Relaxed structures: TiCoNi4Al4

One point defect at a time was put into TiCoNi4Al4: Ti-on-Al antisite (next to 2 Co and 6 Ni); Ni vacancy (next to 6 Al and 2 Ti). The perfect cell has 30 atoms. Its lattice was held, and the atoms relaxed.

TiCoNi4Al4 (P1), relaxed in r2SCAN:
30
Lattice="1.3587 -4.0737 -4.8192 -4.7406 2.0369 -4.815 6.0993 6.1106 -0.0042" pbc="T T T"
Co 0.025 0 -8.64
Ni -2.672 0 -7.691
Ti 2.022 4.074 -7.255
Ni 0.698 2.037 -6.781
Al -0.696 0 -6.245
Al 5.403 2.037 -6.249
Al -0.696 4.074 -6.245
Ni 4.056 0.001 -5.764
Ni -2.043 2.038 -5.76
Ni 4.056 4.075 -5.764
Al 2.717 -2.037 -5.279
Al 2.717 2.037 -5.279
Al 2.717 6.111 -5.279
Ni 1.324 -0.001 -4.84
Ni 7.423 2.036 -4.844
Ni 1.324 4.073 -4.84
Al -0.002 -2.037 -4.361
Al -0.002 2.036 -4.361
Al -0.002 6.11 -4.361
Co -1.334 0 -3.821
Co 4.766 2.037 -3.825
Al 3.413 0 -3.38
Al -2.686 2.037 -3.376
Al 3.413 4.074 -3.38
Ni 2.068 2.037 -2.876
Ni 2.068 6.11 -2.876
Ti 0.663 0 -2.436
Ti 0.663 4.074 -2.436
Ni -0.661 2.037 -1.961
Ni 5.439 4.074 -1.966

TiCoNi4Al4 (P1), relaxed in PBEsol:
30
Lattice="1.3598 -4.0692 -4.8127 -4.7284 2.0346 -4.804 6.0882 6.1037 -0.0087" pbc="T T T"
Co 0.033 0 -8.625
Ni -2.667 0 -7.681
Ti 2.02 4.069 -7.247
Ni 0.702 2.035 -6.764
Al -0.687 0 -6.236
Al 5.402 2.035 -6.244
Al -0.687 4.07 -6.236
Ni 4.054 0.001 -5.763
Ni -2.034 2.036 -5.754
Ni 4.054 4.07 -5.763
Al 2.717 -2.035 -5.28
Al 2.717 2.035 -5.28
Al 2.717 6.104 -5.28
Ni 1.331 -0.001 -4.832
Ni 1.331 4.069 -4.832
Al 0 -2.035 -4.346
Al 0 2.034 -4.346
Al 0 6.103 -4.346
Co -1.327 0 -3.812
Co 4.761 2.034 -3.821
Al 3.406 0 -3.376
Al -2.682 2.034 -3.368
Al 3.406 4.069 -3.376
Ni 2.061 2.034 -2.877
Ni 2.061 6.104 -2.877
Ti 0.66 0 -2.434
Ti 0.66 4.069 -2.434
Ni -0.658 2.035 -1.951
Ni 5.43 4.069 -1.96
Ni 6.06 6.103 -0.028

A neutral Ti-on-Al antisite (next to 2 Co and 6 Ni) in TiCoNi4Al4 (P1), 30-atom cell, relaxed in r2SCAN:
30
Lattice="1.3587 -4.0737 -4.8192 -4.7406 2.0369 -4.815 6.0993 6.1106 -0.0042" pbc="T T T"
Ni -2.676 0.002 -7.681
Ti 2.056 4.073 -7.267
Ni 0.704 2.043 -6.789
Al -0.692 0.001 -6.244
Al 5.408 2.037 -6.249
Ti -0.719 4.072 -6.239
Ni 4.052 0.007 -5.759
Ni -2.05 2.028 -5.755
Ni 4.063 4.076 -5.766
Al 2.693 -2.036 -5.271
Al 2.717 2.043 -5.275
Al 2.712 6.106 -5.274
Ni 1.326 0.002 -4.85
Ni 1.328 4.074 -4.854
Al 0 -2.032 -4.36
Al -0.001 2.024 -4.359
Al 0.004 6.119 -4.355
Co -1.336 0.001 -3.82
Co 4.77 2.041 -3.784
Co -1.331 4.067 -3.836
Al 3.409 -0.011 -3.385
Al -2.684 2.038 -3.378
Al 3.415 4.082 -3.384
Ni 2.056 2.03 -2.881
Ni 2.073 6.11 -2.867
Ti 0.665 0.01 -2.441
Ti 0.674 4.063 -2.441
Ni -0.675 2.039 -1.962
Ni 5.44 4.068 -1.973
Ni 6.065 6.113 -0.032

A neutral Ti-on-Al antisite (next to 2 Co and 6 Ni) in TiCoNi4Al4 (P1), 30-atom cell, relaxed in PBEsol:
30
Lattice="1.3598 -4.0692 -4.8127 -4.7284 2.0346 -4.804 6.0882 6.1037 -0.0087" pbc="T T T"
Ni -2.669 0.002 -7.671
Ti 2.054 4.069 -7.26
Ni 0.707 2.044 -6.771
Al -0.682 0.001 -6.236
Al 5.407 2.035 -6.242
Ti -0.712 4.067 -6.23
Ni 4.048 0.007 -5.758
Ni -2.043 2.026 -5.752
Ni 4.062 4.073 -5.762
Al 2.697 -2.034 -5.274
Al 2.717 2.041 -5.275
Al 2.712 6.098 -5.275
Ni 1.333 4.069 -4.852
Ni 1.334 0.004 -4.843
Al 0.004 -2.029 -4.345
Al -0.001 2.024 -4.349
Al 0.006 6.109 -4.343
Co -1.33 0 -3.812
Co 4.767 2.039 -3.772
Co -1.324 4.063 -3.83
Al 3.402 -0.008 -3.379
Al -2.68 2.036 -3.37
Al 3.406 4.075 -3.377
Ni 2.047 2.027 -2.881
Ni 2.067 6.104 -2.865
Ti 0.66 0.009 -2.441
Ti 0.671 4.059 -2.441
Ni -0.672 2.036 -1.953
Ni 5.43 4.06 -1.965
Ni 6.062 6.104 -0.035

A neutral Ni vacancy (next to 6 Al and 2 Ti) in TiCoNi4Al4 (P1), 30-atom cell, relaxed in r2SCAN:
29
Lattice="1.3587 -4.0737 -4.8192 -4.7406 2.0369 -4.815 6.0993 6.1106 -0.0042" pbc="T T T"
Ni -2.672 0.025 -7.696
Ti 2.035 4.065 -7.254
Ni 0.715 2.015 -6.782
Al -0.706 0.004 -6.254
Al -0.778 4.081 -6.318
Al 5.415 2.029 -6.248
Ni 4.071 4.06 -5.751
Ni 4.044 0.036 -5.738
Ni -2.053 2.017 -5.735
Al 2.723 6.103 -5.273
Al 2.698 2.04 -5.204
Ni 1.314 -0.016 -4.859
Ni 1.302 4.094 -4.875
Al 0 2.044 -4.366
Al 0.007 6.102 -4.359
Al 0.007 -2.035 -4.347
Co -1.326 0.009 -3.808
Co 4.817 2.033 -3.843
Co -1.34 4.077 -3.847
Al 3.404 0.039 -3.362
Al -2.701 2.036 -3.368
Al 3.403 4.039 -3.368
Ni 2.07 6.081 -2.85
Ti 0.684 4.026 -2.452
Ti 0.692 0.057 -2.445
Ni -0.688 2.053 -1.952
Ni 5.456 4.078 -1.97
Al 1.364 2.04 -0.485
Ni 6.085 6.096 -0.023

A neutral Ni vacancy (next to 6 Al and 2 Ti) in TiCoNi4Al4 (P1), 30-atom cell, relaxed in PBEsol:
29
Lattice="1.3598 -4.0692 -4.8127 -4.7284 2.0346 -4.804 6.0882 6.1037 -0.0087" pbc="T T T"
Ni -2.665 0.026 -7.688
Ni 3.42 2.005 -7.661
Ti 2.033 4.061 -7.246
Ni 0.672 -2.021 -6.754
Ni 0.719 2.014 -6.764
Al -0.767 4.077 -6.307
Al -0.696 0.003 -6.246
Al 5.412 2.027 -6.246
Ni 4.041 0.039 -5.732
Ni -2.039 2.012 -5.726
Ni 4.067 4.055 -5.748
Al 2.723 6.097 -5.275
Al 2.696 2.039 -5.204
Ni 1.324 -0.022 -4.854
Ni 1.307 4.092 -4.869
Al 0.009 -2.032 -4.334
Al 0.013 2.041 -4.345
Al 0.009 6.095 -4.344
Co -1.318 0.009 -3.801
Co 4.813 2.031 -3.841
Co -1.331 4.072 -3.838
Al 3.392 0.045 -3.356
Al -2.697 2.034 -3.36
Al 3.388 4.03 -3.363
Ti 0.678 4.024 -2.45
Ti 0.687 0.053 -2.443
Ni 5.446 4.074 -1.966
Al 1.368 2.036 -0.504
Ni 6.078 6.093 -0.028
